Crystal record: Pb5SSe4 (C2/m)

The starting structure is that of PbSe (Fm-3m), with 1/5 of the Se replaced by S in one ordered arrangement.

The geometry is from r2SCAN (our DFT code, 500 eV cutoff) under symmetry constraints. Values from the hybrid HSE06 (our DFT code) follow a separate relaxation.

Computing times, on virtual CPUs of a shared AMD EPYC server
Method | k-points | One run
r2SCAN (our DFT code) | 6×6×6 | 61 s on 2 CPUs
r2SCAN (GPAW) | 6×6×6 | not given
r2SCAN+rVV10 (our DFT code) | 6×6×6 | 37 s on 2 CPUs
HSE06 (our DFT code) | 4×4×4 | 68 s on 4 CPUs
HSE12s (our DFT code) | 4×4×4 | 94 s on 4 CPUs
One run is the wall time to compute the 10-atom cell from scratch, at fixed geometry with those k-points, plus any analysis of its bands, orbitals and charges, which differs between methods. Semilocal runs correct the energies, forces and stresses of HSE06 (our DFT code) and HSE12s (our DFT code) for a coarse k-mesh, and a single run's time leaves them out.

Spin-orbit coupling is left out of the properties listed below, though the crystal holds Pb. The formation energy's elemental references include the S8 molecule. The HSE06 k-mesh is coarse, which can put its gap about 0.1 eV off.

Property | Method and value
Band gap (eV) | r2SCAN gives 0.67, HSE06 gives 0.79
Formation energy (eV/atom) | r2SCAN gives −0.681, HSE06 gives −0.597
Volume per atom (Å³) | r2SCAN gives 28.89, HSE06 gives 28.80

In r2SCAN the gap is direct; the valence edge is mainly Se p and Pb s; the conduction edge is mainly Pb p. Local-orbital LDA in the program CP2K disagrees on the band gap, giving 0.00 eV. PBEsol in our DFT code disagrees on the band gap, giving 0.17 eV.

The polar vibrations of monochalcogenides of Ge, Sn or Pb are sensitive to the pseudopotential, the basis and, with a narrow gap or none, the k-mesh. Under one functional, two programs can differ on them by tens of cm⁻¹, and even on whether the cell is stable, so a difference between methods needn't come from the functional. At 0 K, r2SCAN finds no imaginary vibration at the zone centre.

{"space_group": "C2/m (No. 12)", "abc_angstrom": [14.39, 4.34, 10.63], "angles": [90, 119.49, 90], "sites": [["S", "2d", 0, 0.5, 0.5], ["Se", "4i", 0.3018, 0, 0.6974], ["Se", "4i", 0.8978, 0, 0.0982], ["Pb", "4i", 0.0965, 0, 0.4035], ["Pb", "4i", 0.3023, 0, 0.2055], ["Pb", "2b", 0, 0.5, 0]]}